Computed properties of Mo4Ir7Pt (P3m1)

Mo4Ir7Pt was modelled from Mo4Ru7Pt (P3m1; itself made from Ru by substitution) by replacing Ru by Ir.

PBE: plane-wave DFT (VASP), gave the structure
PET-OMat-S: machine-learned potential, relaxed for itself
r2SCAN: meta-GGA DFT (Quantum ESPRESSO), at the PBE geometry
PBEsol: plane-wave DFT (GPAW), at the PBE geometry

Computing times, on virtual CPUs of a shared server
Method | k-points | One run
PBE (VASP) | 13×13×1 | not given
PBEsol (GPAW) | 13×13×1 | 5.3 min on 8 CPUs
r2SCAN (Quantum ESPRESSO) | 13×13×1 | not given
PET-OMat-S | n/a | under 1 s on 1 CPU
One run is the wall time to compute the 12-atom cell from scratch, at fixed geometry with those k-points, plus any analysis of its bands, orbitals and charges, which differs between methods.

The density of states is a broadened average over interpolated bands, and can be 20% or more from the value at the Fermi level itself.

data_Mo4Ir7Pt
_symmetry_space_group_name_H-M 'P3m1'
_symmetry_Int_Tables_number 156
_cell_length_a 2.772
_cell_length_b 2.772
_cell_length_c 27.058
_cell_angle_alpha 90
_cell_angle_beta 90
_cell_angle_gamma 120
loop_
_atom_site_label
_atom_site_fract_x
_atom_site_fract_y
_atom_site_fract_z
Mo1 0.3333 0.6667 0.2037
Mo2 0.6667 0.3333 0.2958
Mo3 0.6667 0.3333 0.6281
Mo4 0.6667 0.3333 0.9564
Ir1 0.3333 0.6667 0.037
Ir2 0.6667 0.3333 0.1241
Ir3 0.3333 0.6667 0.3755
Ir4 0.6667 0.3333 0.4583
Ir5 0.3333 0.6667 0.7075
Ir6 0.6667 0.3333 0.7918
Ir7 0.3333 0.6667 0.8761
Pt1 0.3333 0.6667 0.5459

Property | Method and value
Formation energy (eV/atom) | PBE gives −0.107, PET-OMat-S gives −0.114
Volume per atom (Å³) | PBE gives 15.01, PET-OMat-S gives 14.99
Density of states within 0.4 eV of E_F (states/eV per atom) | r2SCAN gives 0.82, PBEsol gives 0.89

It has no band gap in PBE, and the states at the Fermi level are mainly Ir d and Mo d.

At 0 K, PET-OMat-S finds it unstable against strain.